Relaxed structures from a DFT study of interstitial N in HfO2 (P42/nmc)

They can include metastable forms and reference structures, such as a clean host or a free molecule. Learned potentials proposed many of the starting structures, and made any amorphous part.

A periodic cell (Hf20NO40, charge -1), relaxed in r2SCAN:
61
Lattice="3.5764 7.1528 -5.2019 3.5764 7.1528 5.2019 7.1528 -3.5764 -5.2019" pbc="T T T"
O 9.787 2.573 -7.954
O 8.225 4.509 -7.565
Hf 6.427 4.467 -6.615
Hf 9.906 4.294 -6.34
O 10.071 6.213 -5.678
O 6.366 2.765 -5.475
O 6.549 6.089 -5.475
O 9.931 2.46 -5.391
O 13.424 9.906 -5.388
O 7.394 -2.12 -5.015
O 7.99 0.791 -4.992
O 8.198 7.911 -4.986
O 8.298 4.374 -4.912
O 11.686 8.087 -4.924
O 4.344 4.431 -4.778
N 5.029 7.839 -4.767
Hf 11.601 6.249 -4.012
Hf 8.138 9.686 -4.017
Hf 8.058 2.604 -3.893
Hf 7.963 6.158 -3.871
Hf 11.641 9.861 -3.945
Hf 4.446 2.678 -3.755
Hf 4.392 6.163 -3.771
Hf 8.249 -0.868 -3.725
O 6.307 -0.583 -3.11
O 9.832 5.968 -3.079
O 6.285 2.557 -2.913
O 9.858 9.883 -2.857
O 2.611 2.67 -2.849
O 9.811 2.719 -2.825
O 6.204 6.203 -2.812
O 6.496 9.898 -2.78
O 7.918 4.399 -2.366
O 11.488 7.928 -2.369
O 8.079 7.984 -2.443
O 8.181 0.877 -2.337
O 4.477 0.959 -2.349
O 4.458 8.14 -2.257
O 4.447 4.366 -2.169
O 8.125 11.883 -2.108
Hf 6.291 0.838 -1.413
Hf 9.762 4.502 -1.435
Hf 2.711 0.767 -1.285
Hf 2.524 4.349 -1.345
Hf 6.315 8.078 -1.308
Hf 9.779 8.145 -1.271
Hf 6.239 4.503 -1.164
Hf 6.333 11.672 -1.19
O 9.257 6.343 -0.626
O 6.295 2.607 -0.306
O 6.315 6.337 -0.267
O 6.118 9.825 -0.28
O 2.874 2.701 -0.237
O 8.001 8.22 0.227
O 7.938 4.452 0.283
O 4.437 7.947 0.342
O 4.785 4.438 0.5
Hf 8.119 6.327 1.175
Hf 4.51 6.213 1.441
O 6.378 6.278 2.332
O 4.509 7.912 2.97

A periodic cell (Hf20NO40, charge +1), relaxed in r2SCAN:
61
Lattice="3.5764 7.1528 -5.2019 3.5764 7.1528 5.2019 7.1528 -3.5764 -5.2019" pbc="T T T"
O 9.583 2.664 -7.947
O 7.981 4.595 -7.59
Hf 6.27 4.32 -6.475
Hf 9.773 4.421 -6.534
O 6.289 6.355 -5.664
O 6.189 2.58 -5.501
O 9.937 2.717 -5.411
O 9.825 6.152 -5.422
O 13.281 9.751 -5.38
O 8.019 4.39 -5.019
O 4.519 4.513 -5.042
O 8.25 8.069 -5.046
O 7.579 -2.677 -4.799
O 8.267 0.913 -4.742
O 11.334 8.058 -4.713
N 6.18 6.863 -4.236
Hf 4.549 2.731 -3.956
Hf 8.213 6.228 -3.992
Hf 11.509 9.947 -3.999
Hf 8.067 -0.937 -3.931
Hf 7.978 9.752 -3.932
Hf 8.176 2.709 -3.771
Hf 4.15 6.22 -3.836
Hf 11.667 6.285 -3.764
O 6.226 5.707 -3.428
O 6.289 2.852 -2.952
O 2.794 2.668 -2.869
O 9.792 9.775 -2.853
O 6.373 -0.902 -2.768
O 9.996 2.78 -2.803
O 9.814 6.253 -2.791
O 6.235 9.853 -2.79
O 4.678 0.952 -2.455
O 7.897 7.913 -2.416
O 8.153 11.662 -2.42
O 4.367 4.53 -2.335
O 8.1 4.466 -2.337
O 4.483 7.816 -2.285
O 8.114 1.109 -2.18
O 11.596 7.827 -2.119
Hf 2.859 0.995 -1.567
Hf 6.25 4.422 -1.411
Hf 9.693 8.005 -1.414
Hf 6.406 11.687 -1.378
Hf 6.361 0.839 -1.185
Hf 2.637 4.457 -1.172
Hf 9.871 4.53 -1.243
Hf 6.174 8.199 -1.156
O 6.076 6.238 -0.53
O 6.308 2.756 -0.309
O 2.641 2.533 -0.207
O 9.806 6.416 -0.181
O 6.164 10.015 -0.213
O 8.043 4.584 0.232
O 7.873 8.086 0.212
O 4.387 4.372 0.26
O 4.584 8.1 0.362
Hf 4.547 6.206 1.172
Hf 8.187 6.33 1.327
O 6.308 6.509 2.165
O 4.514 8.268 3.019

A periodic cell (Hf20NO40, charge +3), relaxed in r2SCAN:
61
Lattice="3.5764 7.1528 -5.2019 3.5764 7.1528 5.2019 7.1528 -3.5764 -5.2019" pbc="T T T"
O 9.933 2.706 -7.931
O 8.053 4.425 -7.533
Hf 6.258 4.454 -6.487
Hf 9.849 4.576 -6.459
O 6.156 6.261 -5.498
O 6.24 2.678 -5.432
O 9.823 2.791 -5.368
O 9.93 6.309 -5.376
O 13.605 9.985 -5.338
O 8.202 8.077 -4.993
O 8.062 0.983 -4.882
O 4.442 4.425 -4.945
O 7.998 4.57 -4.946
O 11.768 8.141 -4.897
Hf 4.52 2.582 -3.955
Hf 8.033 2.804 -3.926
Hf 4.508 6.119 -3.895
Hf 11.603 6.305 -3.925
Hf 8.059 6.356 -3.881
Hf 8.326 9.835 -3.875
Hf 11.765 9.887 -3.808
Hf 7.71 -0.672 -3.72
O 6.208 9.434 -3.722
O 9.741 2.625 -2.765
O 6.316 2.666 -2.817
O 6.245 6.345 -2.846
O 9.837 6.287 -2.791
O 9.98 9.787 -2.788
O 6.04 -0.861 -2.728
O 4.539 0.971 -2.406
O 4.457 4.449 -2.37
O 8.028 4.537 -2.37
O 8.056 8.141 -2.368
O 8.006 11.47 -2.372
O 11.697 8.011 -2.318
O 8.085 0.693 -2.246
O 4.449 8.33 -2.23
Hf 2.738 0.742 -1.608
Hf 6.25 4.435 -1.355
Hf 9.773 4.531 -1.335
Hf 6.222 7.962 -1.256
Hf 9.869 8.058 -1.316
Hf 6.242 0.94 -1.238
Hf 2.695 4.647 -1.239
Hf 6.291 11.763 -1.187
O 2.189 2.572 -0.731
O 6.314 9.847 -0.614
O 6.257 2.75 -0.191
O 6.176 6.14 -0.24
O 9.867 6.277 -0.163
O 8.103 4.441 0.22
O 7.993 7.966 0.207
N 2.279 1.608 0.33
O 4.227 4.375 0.252
O 4.535 8.031 0.317
O 0.988 1.061 0.484
Hf 7.968 6.187 1.221
Hf 4.361 6.251 1.319
O 6.267 9.605 2.049
O 6.234 6.197 2.311
O 4.394 7.899 2.884

A periodic cell (Hf20NO40, charge +5), relaxed in r2SCAN:
61
Lattice="3.5764 7.1528 -5.2019 3.5764 7.1528 5.2019 7.1528 -3.5764 -5.2019" pbc="T T T"
O 9.754 2.618 -7.822
O 8.069 4.479 -7.665
Hf 6.382 4.321 -6.48
Hf 9.887 4.595 -6.358
O 6.548 6.17 -5.719
O 6.29 2.575 -5.345
O 9.911 2.811 -5.296
O 6.429 -0.929 -5.196
O 9.835 6.417 -5.239
O 13.614 10.129 -5.235
O 7.939 8.212 -5.07
O 4.386 4.413 -4.956
O 8.116 4.468 -4.987
O 8.297 0.939 -4.705
O 12.044 8.091 -4.742
Hf 7.964 6.365 -4.038
Hf 4.58 2.585 -3.934
Hf 11.695 9.964 -3.913
Hf 8.052 2.781 -3.841
Hf 11.527 6.309 -3.772
Hf 8.267 9.808 -3.763
Hf 4.311 6.06 -3.692
Hf 7.875 -0.548 -3.413
O 6.197 6.246 -2.933
O 6.254 2.691 -2.755
O 6.322 10.064 -2.801
O 9.79 2.681 -2.678
O 9.683 6.254 -2.702
O 9.986 9.695 -2.713
O 6.142 -0.842 -2.527
O 4.586 0.921 -2.527
O 4.409 8.108 -2.523
O 7.978 8.07 -2.49
O 7.967 4.459 -2.422
O 8.211 11.727 -2.353
O 4.365 4.391 -2.349
O 7.994 0.96 -2.065
O 11.628 7.729 -2.114
Hf 2.752 0.625 -1.786
Hf 6.236 4.343 -1.353
Hf 9.699 4.566 -1.407
Hf 6.16 7.75 -1.367
Hf 9.74 7.953 -1.318
O 6.327 9.858 -1.342
Hf 6.113 0.973 -1.193
Hf 6.367 11.947 -1.191
Hf 2.62 4.663 -1.146
O 2.368 2.496 -0.733
O 5.807 6.055 -0.399
O 6.321 2.701 -0.067
O 1.516 0.746 0.078
O 8.007 4.544 0.107
O 7.926 7.918 0.065
O 4.533 8.2 0.109
N 1.723 1.969 0.228
O 4.115 4.254 0.326
Hf 4.408 6.183 1.252
Hf 8.188 6.208 1.294
O 6.284 9.507 1.866
O 6.307 6.356 2.023
O 4.377 8.019 2.798

A periodic cell (Hf20NO40, charge -2, atomic moments summing to 0.7 μB), relaxed in r2SCAN:
61
Lattice="3.5764 7.1528 -5.2019 3.5764 7.1528 5.2019 7.1528 -3.5764 -5.2019" pbc="T T T"
O 9.791 2.557 -7.944
O 8.309 4.642 -7.66
Hf 6.557 4.44 -6.617
Hf 9.897 4.204 -6.333
O 10.101 6.174 -5.741
O 6.124 2.835 -5.356
O 6.501 6.075 -5.447
O 13.429 9.945 -5.381
O 10.055 2.4 -5.322
O 7.411 -2.06 -5.058
O 7.95 0.814 -5.008
O 8.255 4.367 -4.967
O 8.2 7.88 -4.988
O 11.688 8.099 -4.938
N 5.027 7.877 -4.785
O 4.166 4.439 -4.681
Hf 11.603 6.24 -4.045
Hf 8.139 9.655 -4.015
Hf 8.07 2.606 -3.902
Hf 7.935 6.154 -3.86
Hf 11.643 9.86 -3.947
Hf 4.391 6.197 -3.787
Hf 8.269 -0.854 -3.722
Hf 4.488 2.675 -3.732
O 6.325 -0.485 -3.178
O 9.814 5.847 -3.172
O 2.599 2.637 -2.857
O 6.323 2.568 -2.866
O 9.804 2.715 -2.812
O 6.179 6.219 -2.804
O 6.522 9.913 -2.781
O 9.866 9.897 -2.826
O 7.898 4.414 -2.391
O 11.414 7.789 -2.434
O 8.092 7.985 -2.444
O 8.207 0.876 -2.35
O 4.499 1.004 -2.313
O 4.435 8.135 -2.284
O 4.433 4.339 -2.111
O 8.178 11.92 -2.018
Hf 9.746 4.535 -1.452
Hf 6.321 0.816 -1.417
Hf 2.44 4.375 -1.376
Hf 2.715 0.773 -1.306
Hf 6.306 8.057 -1.287
Hf 6.221 4.463 -1.153
Hf 9.802 8.245 -1.239
Hf 6.366 11.688 -1.173
O 9.258 6.387 -0.68
O 6.31 2.58 -0.276
O 6.331 6.3 -0.278
O 6.054 9.82 -0.33
O 2.877 2.743 -0.222
O 7.971 4.438 0.241
O 7.927 8.21 0.249
O 4.478 7.914 0.324
O 4.891 4.409 0.592
Hf 8.135 6.302 1.151
Hf 4.525 6.194 1.471
O 6.416 6.309 2.339
O 4.504 7.878 2.975

A periodic cell (Hf20NO40, atomic moments summing to 0.8 μB), relaxed in r2SCAN:
61
Lattice="3.5764 7.1528 -5.2019 3.5764 7.1528 5.2019 7.1528 -3.5764 -5.2019" pbc="T T T"
O 9.821 2.551 -7.969
O 8.266 4.524 -7.616
Hf 6.476 4.489 -6.62
Hf 9.936 4.324 -6.351
O 10.075 6.24 -5.677
O 6.385 2.77 -5.497
O 9.87 2.499 -5.411
O 6.348 6.112 -5.41
O 13.527 9.886 -5.378
O 7.415 -2.106 -4.98
O 7.995 0.817 -5.01
O 8.226 4.446 -4.985
O 8.121 7.898 -4.992
O 11.69 8.112 -4.95
O 4.313 4.316 -4.813
N 4.917 7.922 -4.557
Hf 11.595 6.273 -4.03
Hf 8.153 9.7 -4.017
Hf 8.051 2.662 -3.928
Hf 7.949 6.171 -3.851
Hf 11.675 9.851 -3.934
Hf 4.408 5.993 -3.806
Hf 8.271 -0.753 -3.696
Hf 4.426 2.604 -3.745
O 6.315 -0.556 -3.128
O 9.829 5.92 -3.098
O 6.277 2.525 -2.934
O 9.883 9.906 -2.872
O 2.592 2.635 -2.829
O 9.808 2.732 -2.84
O 6.187 6.232 -2.791
O 6.523 9.96 -2.772
O 8.086 8.002 -2.451
O 7.894 4.383 -2.408
O 11.494 7.925 -2.389
O 4.463 0.949 -2.33
O 8.189 0.903 -2.338
O 4.446 4.369 -2.211
O 4.484 8.221 -2.227
O 8.159 11.889 -2.107
Hf 6.315 0.856 -1.427
Hf 9.737 4.471 -1.445
Hf 2.777 0.789 -1.265
Hf 2.517 4.362 -1.336
Hf 6.322 8.056 -1.293
Hf 9.786 8.151 -1.272
Hf 6.224 4.495 -1.169
Hf 6.365 11.641 -1.209
O 9.289 6.328 -0.65
O 6.249 2.607 -0.309
O 6.093 9.802 -0.277
O 2.837 2.68 -0.224
O 6.338 6.31 -0.249
O 7.993 4.408 0.218
O 8.013 8.187 0.218
O 4.433 7.94 0.376
O 4.734 4.452 0.471
Hf 8.141 6.275 1.154
Hf 4.531 6.215 1.481
O 6.417 6.265 2.346
O 4.529 7.841 3.087

A periodic cell (Hf20NO40, charge +2, atomic moments summing to 0.8 μB), relaxed in r2SCAN:
61
Lattice="3.5764 7.1528 -5.2019 3.5764 7.1528 5.2019 7.1528 -3.5764 -5.2019" pbc="T T T"
O 9.518 2.652 -7.926
O 7.96 4.588 -7.598
Hf 6.261 4.282 -6.49
Hf 9.759 4.424 -6.531
O 6.244 6.346 -5.711
O 6.236 2.559 -5.479
O 9.932 2.733 -5.394
O 9.849 6.138 -5.397
O 13.245 9.739 -5.361
O 8.207 8.014 -5.056
O 8.017 4.419 -5.024
O 4.518 4.52 -5.027
O 7.57 -2.706 -4.788
O 8.295 0.906 -4.72
O 11.323 8.047 -4.702
N 6.135 6.84 -4.408
Hf 4.581 2.717 -3.973
Hf 7.958 9.739 -3.957
Hf 11.456 9.941 -3.999
Hf 8.063 -0.948 -3.921
Hf 8.33 6.188 -3.938
Hf 8.158 2.707 -3.79
Hf 4.028 6.204 -3.805
Hf 11.734 6.29 -3.758
O 6.23 5.81 -3.535
O 6.296 2.927 -2.949
O 6.37 -0.921 -2.751
O 2.846 2.706 -2.839
O 9.964 2.822 -2.786
O 9.891 6.223 -2.772
O 6.241 9.836 -2.777
O 9.754 9.771 -2.827
O 4.717 0.969 -2.482
O 7.899 7.842 -2.452
O 8.081 4.579 -2.352
O 8.144 11.705 -2.407
O 4.389 4.637 -2.323
O 4.472 7.792 -2.306
O 8.098 1.11 -2.18
O 11.601 7.818 -2.097
Hf 2.9 1.02 -1.585
Hf 6.249 4.423 -1.375
Hf 9.694 7.985 -1.402
Hf 6.391 11.681 -1.372
Hf 6.371 0.811 -1.175
Hf 9.886 4.507 -1.25
Hf 6.166 8.179 -1.157
Hf 2.639 4.464 -1.146
O 6.08 6.243 -0.521
O 6.266 2.729 -0.297
O 2.649 2.529 -0.195
O 9.815 6.397 -0.17
O 6.176 10.013 -0.202
O 8.012 4.568 0.22
O 7.897 8.089 0.175
O 4.393 4.376 0.272
O 4.609 8.108 0.362
Hf 4.547 6.226 1.195
Hf 8.185 6.322 1.312
O 6.329 6.542 2.15
O 4.551 8.251 3.029

A periodic cell (Hf20NO40, charge +4, atomic moments summing to 0.9 μB), relaxed in r2SCAN:
61
Lattice="3.5764 7.1528 -5.2019 3.5764 7.1528 5.2019 7.1528 -3.5764 -5.2019" pbc="T T T"
O 9.92 2.714 -7.914
O 8.042 4.443 -7.55
Hf 6.262 4.423 -6.48
Hf 9.835 4.595 -6.429
O 6.164 6.263 -5.52
O 6.271 2.652 -5.419
O 9.79 2.782 -5.356
O 9.913 6.354 -5.352
O 13.699 10.054 -5.337
O 4.46 4.422 -4.953
O 8.006 4.557 -4.954
O 8.106 8.084 -5.001
O 8.086 0.906 -4.867
O 11.924 8.135 -4.826
Hf 4.454 2.557 -4.002
Hf 7.973 2.769 -3.924
Hf 4.506 6.1 -3.876
Hf 8.022 6.35 -3.905
Hf 11.559 6.311 -3.894
Hf 8.388 9.85 -3.834
Hf 11.773 9.893 -3.815
Hf 7.66 -0.69 -3.636
O 6.232 9.701 -3.633
O 6.236 6.392 -2.866
O 6.236 2.61 -2.812
O 9.713 2.603 -2.754
O 9.764 6.281 -2.762
O 10.026 9.754 -2.754
O 5.99 -0.856 -2.681
O 4.444 0.904 -2.458
O 4.443 4.475 -2.398
O 7.941 4.485 -2.4
O 8.042 8.189 -2.393
O 8.021 11.446 -2.375
O 11.693 7.915 -2.267
O 4.434 8.34 -2.302
O 8.029 0.696 -2.191
Hf 2.637 0.659 -1.687
Hf 9.68 4.512 -1.385
Hf 6.119 0.939 -1.294
Hf 6.191 4.407 -1.31
Hf 2.691 4.68 -1.258
Hf 6.23 7.961 -1.279
Hf 9.851 8.006 -1.282
Hf 6.293 11.766 -1.162
O 2.603 2.565 -0.702
O 6.386 9.831 -0.602
O 6.22 6.166 -0.271
O 6.279 2.691 -0.166
O 9.89 6.181 -0.116
O 4.337 4.412 0.218
O 8.062 4.411 0.193
O 8.054 7.933 0.165
O 4.487 8.035 0.268
O 1.29 1.164 0.385
N 2.424 1.887 0.436
Hf 7.94 6.167 1.208
Hf 4.304 6.246 1.285
O 6.228 9.57 2.048
O 6.174 6.173 2.267
O 4.331 7.948 2.844

A periodic cell (Hf20NO40, charge -3), relaxed in r2SCAN:
61
Lattice="3.5764 7.1528 -5.2019 3.5764 7.1528 5.2019 7.1528 -3.5764 -5.2019" pbc="T T T"
O 9.97 2.537 -8.024
O 8.214 4.273 -7.581
Hf 6.423 4.478 -6.65
Hf 9.848 4.281 -6.373
O 10.27 6.2 -5.846
O 13.321 9.955 -5.463
O 9.65 2.49 -5.442
O 6.433 2.845 -5.438
O 6.131 6.118 -5.427
O 8.361 7.762 -5.127
O 7.915 0.737 -5.003
O 8.168 4.598 -5.002
O 11.805 8.017 -4.879
O 4.182 4.491 -4.644
Hf 11.549 6.102 -4.124
Hf 4.471 6.531 -4.029
Hf 8.029 9.53 -4.024
Hf 8.043 2.665 -3.892
N 6.251 8.033 -3.91
Hf 11.612 9.818 -3.93
Hf 8.328 -0.919 -3.801
Hf 7.75 6.252 -3.794
Hf 4.333 2.737 -3.694
O 6.291 -0.626 -3.179
O 9.79 5.963 -3.183
O 6.243 2.486 -2.936
O 2.458 2.817 -2.887
O 9.843 2.861 -2.946
O 9.679 9.946 -2.813
O 5.981 5.926 -2.69
O 6.516 10.139 -2.693
O 8.177 0.965 -2.361
O 7.905 4.379 -2.361
O 8.159 7.908 -2.387
O 4.336 8.151 -2.398
O 11.437 8.218 -2.379
O 4.302 0.984 -2.316
O 4.422 4.019 -1.975
O 8.081 12.05 -1.977
Hf 6.246 8.026 -1.607
Hf 6.238 0.835 -1.512
Hf 9.846 4.501 -1.518
Hf 2.501 4.433 -1.45
Hf 9.802 8.206 -1.167
Hf 6.208 4.469 -1.106
Hf 6.297 11.591 -1.104
Hf 2.676 0.875 -1.011
O 9.392 6.285 -0.642
O 6.337 2.529 -0.254
O 6.353 6.405 -0.295
O 6.155 9.652 -0.3
O 2.798 2.789 -0.229
O 0.572 1.144 0.065
O 7.85 4.468 0.324
O 4.327 7.809 0.255
O 8.185 8.25 0.272
O 4.751 4.415 0.563
Hf 8.112 6.375 1.079
Hf 4.601 6.173 1.504
O 6.472 6.11 2.323
O 4.629 7.944 2.87

A periodic cell (Hf20NO40, charge +5), relaxed in HSE06:
61
Lattice="3.5764 7.1528 -5.2019 3.5764 7.1528 5.2019 7.1528 -3.5764 -5.2019" pbc="T T T"
O 9.756 2.627 -7.806
O 8.067 4.482 -7.681
O 9.721 6.305 -7.713
Hf 6.379 4.326 -6.475
Hf 9.883 4.588 -6.364
O 6.548 6.178 -5.71
O 6.291 2.581 -5.326
O 9.901 2.806 -5.282
O 6.43 -0.933 -5.183
O 9.834 6.412 -5.225
O 13.61 10.131 -5.221
O 7.943 8.218 -5.083
O 4.397 4.426 -4.969
O 8.116 4.466 -5.004
O 12.043 8.087 -4.758
O 8.284 0.932 -4.727
Hf 7.967 6.366 -4.034
Hf 4.586 2.6 -3.924
Hf 11.695 9.962 -3.911
Hf 8.049 2.771 -3.842
Hf 11.522 6.304 -3.769
Hf 8.269 9.815 -3.753
Hf 4.312 6.072 -3.682
Hf 7.867 -0.556 -3.416
O 6.2 6.237 -2.919
O 6.316 10.053 -2.793
O 6.252 2.69 -2.733
O 9.792 2.689 -2.668
O 9.689 6.258 -2.686
O 9.987 9.695 -2.694
O 4.594 0.912 -2.542
O 4.411 8.103 -2.539
O 7.981 8.068 -2.498
O 4.361 4.383 -2.364
O 7.967 4.466 -2.443
O 8.205 11.717 -2.37
O 7.998 0.972 -2.087
O 11.632 7.736 -2.132
Hf 2.761 0.627 -1.794
Hf 6.237 4.353 -1.354
Hf 9.693 4.563 -1.409
Hf 6.163 7.75 -1.361
O 6.328 9.863 -1.364
Hf 9.744 7.955 -1.31
Hf 6.12 0.971 -1.193
Hf 6.362 11.951 -1.188
Hf 2.621 4.661 -1.146
O 2.357 2.483 -0.706
O 5.806 6.056 -0.387
O 6.329 2.701 -0.051
O 1.513 0.763 0.075
O 8.005 4.543 0.088
O 7.919 7.923 0.058
O 4.534 8.198 0.098
N 1.723 1.961 0.216
O 4.119 4.249 0.312
Hf 4.406 6.18 1.255
Hf 8.194 6.207 1.294
O 6.286 9.505 1.882
O 6.306 6.344 2.031
O 4.38 8.018 2.789

A periodic cell (Hf20NO40, charge +4, net moment 1 μB), relaxed in HSE06:
61
Lattice="3.5764 7.1528 -5.2019 3.5764 7.1528 5.2019 7.1528 -3.5764 -5.2019" pbc="T T T"
O 9.908 2.709 -7.906
O 8.04 4.453 -7.583
Hf 6.266 4.425 -6.474
Hf 9.829 4.58 -6.431
O 6.174 6.272 -5.504
O 6.266 2.653 -5.4
O 9.785 2.771 -5.346
O 9.906 6.343 -5.34
O 13.696 10.062 -5.327
O 4.463 4.437 -4.964
O 8.004 4.551 -4.981
O 8.101 8.09 -5.015
O 8.083 0.898 -4.888
O 11.908 8.133 -4.84
Hf 4.459 2.572 -3.997
Hf 7.974 2.765 -3.926
Hf 4.506 6.115 -3.863
Hf 11.561 6.308 -3.888
Hf 8.019 6.353 -3.913
Hf 8.389 9.848 -3.827
Hf 11.762 9.895 -3.827
Hf 7.652 -0.693 -3.636
O 6.223 9.694 -3.636
O 6.236 2.61 -2.79
O 9.76 6.283 -2.751
O 6.238 6.378 -2.845
O 5.997 -0.855 -2.661
O 9.72 2.615 -2.743
O 10.023 9.757 -2.731
O 4.452 0.894 -2.476
O 4.439 4.466 -2.411
O 7.94 4.481 -2.426
O 8.038 8.188 -2.407
O 8.016 11.456 -2.387
O 11.687 7.907 -2.281
O 4.427 8.312 -2.326
O 8.034 0.713 -2.208
Hf 2.65 0.665 -1.691
Hf 9.675 4.512 -1.398
Hf 6.126 0.939 -1.285
Hf 6.191 4.407 -1.311
Hf 2.685 4.672 -1.264
Hf 6.221 7.954 -1.267
Hf 9.845 8.003 -1.282
Hf 6.294 11.774 -1.159
O 2.642 2.554 -0.66
O 6.377 9.833 -0.585
O 6.214 6.164 -0.249
O 6.296 2.69 -0.144
O 9.883 6.178 -0.102
O 4.343 4.408 0.206
O 8.056 4.414 0.162
O 8.048 7.939 0.156
O 4.494 8.033 0.249
O 1.323 1.179 0.382
N 2.412 1.911 0.444
Hf 7.944 6.163 1.207
Hf 4.314 6.233 1.278
O 6.233 9.582 2.077
O 6.173 6.165 2.282
O 4.34 7.96 2.83

A periodic cell (Hf20NO40, charge +3), relaxed in HSE06:
61
Lattice="3.5764 7.1528 -5.2019 3.5764 7.1528 5.2019 7.1528 -3.5764 -5.2019" pbc="T T T"
O 9.926 2.7 -7.923
O 8.057 4.432 -7.558
Hf 6.261 4.455 -6.484
Hf 9.847 4.564 -6.457
O 6.177 6.265 -5.478
O 6.237 2.68 -5.414
O 9.824 2.774 -5.36
O 9.926 6.304 -5.367
O 13.604 9.994 -5.329
O 4.448 4.44 -4.959
O 8.003 4.562 -4.968
O 8.201 8.083 -5.012
O 8.047 0.98 -4.904
O 11.765 8.141 -4.914
Hf 4.518 2.596 -3.949
Hf 8.031 2.799 -3.929
Hf 4.511 6.134 -3.883
Hf 11.606 6.306 -3.923
Hf 8.056 6.355 -3.889
Hf 8.325 9.834 -3.868
Hf 11.756 9.89 -3.815
Hf 7.707 -0.675 -3.724
O 6.198 9.443 -3.732
O 9.742 2.634 -2.753
O 6.316 2.656 -2.794
O 6.25 6.344 -2.829
O 9.835 6.289 -2.782
O 9.977 9.794 -2.764
O 6.048 -0.857 -2.712
O 4.537 0.959 -2.426
O 4.462 4.446 -2.386
O 8.022 4.537 -2.393
O 8.052 8.145 -2.382
O 8.001 11.474 -2.388
O 8.094 0.701 -2.261
O 11.69 8.009 -2.334
O 4.447 8.309 -2.246
Hf 2.747 0.741 -1.601
Hf 9.768 4.532 -1.353
Hf 6.249 4.434 -1.347
Hf 2.694 4.634 -1.253
Hf 9.865 8.054 -1.313
Hf 6.247 0.94 -1.241
Hf 6.22 7.957 -1.248
Hf 6.291 11.771 -1.182
O 2.173 2.556 -0.697
O 6.305 9.848 -0.581
O 6.277 2.746 -0.167
O 6.17 6.142 -0.22
O 9.854 6.27 -0.151
O 4.24 4.364 0.231
O 8.094 4.445 0.195
O 7.99 7.973 0.196
N 2.276 1.624 0.327
O 4.534 8.03 0.305
O 1.017 1.063 0.479
Hf 7.972 6.189 1.223
Hf 4.364 6.242 1.315
O 6.269 9.635 2.088
O 6.232 6.188 2.327
O 4.402 7.901 2.872

A periodic cell (Hf20NO40, charge +2, net moment 1 μB), relaxed in HSE06:
61
Lattice="3.5764 7.1528 -5.2019 3.5764 7.1528 5.2019 7.1528 -3.5764 -5.2019" pbc="T T T"
O 9.525 2.654 -7.91
O 7.961 4.592 -7.615
Hf 6.264 4.288 -6.488
Hf 9.762 4.427 -6.53
O 6.236 6.362 -5.681
O 6.25 2.566 -5.46
O 9.929 2.733 -5.378
O 9.86 6.138 -5.383
O 13.24 9.73 -5.347
O 8.201 8.008 -5.073
O 8.014 4.426 -5.039
O 4.528 4.521 -5.043
O 7.568 -2.713 -4.8
O 8.286 0.903 -4.737
O 11.322 8.047 -4.713
N 6.13 6.855 -4.426
Hf 4.578 2.719 -3.972
Hf 7.962 9.729 -3.957
Hf 11.459 9.936 -3.991
Hf 8.06 -0.958 -3.927
Hf 8.332 6.186 -3.926
Hf 8.151 2.706 -3.797
Hf 4.031 6.201 -3.801
Hf 11.731 6.29 -3.762
O 6.23 5.858 -3.547
O 6.293 2.916 -2.93
O 2.845 2.714 -2.828
O 9.959 2.816 -2.77
O 9.891 6.219 -2.756
O 6.241 9.84 -2.763
O 9.756 9.77 -2.809
O 6.365 -0.927 -2.736
O 4.714 0.965 -2.499
O 7.907 7.853 -2.463
O 8.072 4.579 -2.37
O 8.145 11.703 -2.421
O 4.397 4.637 -2.334
O 4.473 7.797 -2.315
O 8.095 1.106 -2.197
O 11.603 7.825 -2.114
Hf 2.898 1.02 -1.588
Hf 6.245 4.418 -1.363
Hf 9.699 7.989 -1.397
Hf 6.393 11.677 -1.381
Hf 9.879 4.502 -1.253
Hf 6.367 0.807 -1.178
Hf 6.171 8.18 -1.16
Hf 2.64 4.465 -1.147
O 6.092 6.242 -0.506
O 6.254 2.725 -0.275
O 2.647 2.528 -0.183
O 9.82 6.395 -0.156
O 6.183 10.012 -0.188
O 8.016 4.559 0.203
O 7.905 8.091 0.162
O 4.393 4.377 0.261
O 4.609 8.107 0.348
Hf 4.543 6.227 1.199
Hf 8.181 6.316 1.311
O 6.328 6.535 2.169
O 4.55 8.24 3.012

A periodic cell (Hf20NO40, charge +1), relaxed in HSE06:
61
Lattice="3.5764 7.1528 -5.2019 3.5764 7.1528 5.2019 7.1528 -3.5764 -5.2019" pbc="T T T"
O 9.588 2.674 -7.932
O 7.979 4.594 -7.605
Hf 6.27 4.327 -6.474
Hf 9.779 4.426 -6.53
O 6.286 6.357 -5.638
O 6.199 2.586 -5.481
O 9.933 2.721 -5.395
O 9.829 6.154 -5.402
O 13.272 9.748 -5.367
O 4.518 4.515 -5.059
O 8.242 8.066 -5.06
O 8.022 4.397 -5.037
O 7.59 -2.683 -4.815
O 8.264 0.909 -4.757
O 11.34 8.058 -4.731
N 6.18 6.859 -4.247
Hf 4.548 2.733 -3.953
Hf 8.215 6.231 -3.981
Hf 11.51 9.945 -3.995
Hf 8.067 -0.943 -3.93
Hf 7.978 9.753 -3.934
Hf 8.165 2.707 -3.78
Hf 4.152 6.223 -3.836
Hf 11.671 6.288 -3.767
O 6.23 5.712 -3.432
O 6.285 2.847 -2.933
O 2.795 2.667 -2.849
O 9.988 2.774 -2.79
O 9.816 6.256 -2.778
O 9.793 9.773 -2.833
O 6.237 9.859 -2.774
O 6.375 -0.905 -2.749
O 4.669 0.946 -2.466
O 4.366 4.535 -2.353
O 8.098 4.466 -2.356
O 7.902 7.916 -2.426
O 8.152 11.659 -2.436
O 4.488 7.825 -2.303
O 8.109 1.101 -2.201
O 11.599 7.837 -2.14
Hf 2.852 0.987 -1.56
Hf 6.251 4.426 -1.408
Hf 9.702 8.008 -1.404
Hf 6.4 11.684 -1.38
Hf 6.36 0.841 -1.186
Hf 2.636 4.459 -1.173
Hf 9.866 4.522 -1.247
Hf 6.177 8.2 -1.156
O 6.077 6.24 -0.521
O 6.305 2.76 -0.294
O 2.638 2.529 -0.191
O 9.808 6.417 -0.166
O 6.17 10.016 -0.196
O 4.39 4.37 0.241
O 8.041 4.582 0.218
O 7.878 8.085 0.199
O 4.582 8.101 0.343
Hf 4.542 6.207 1.174
Hf 8.185 6.326 1.33
O 6.304 6.5 2.184
O 4.514 8.254 3.001
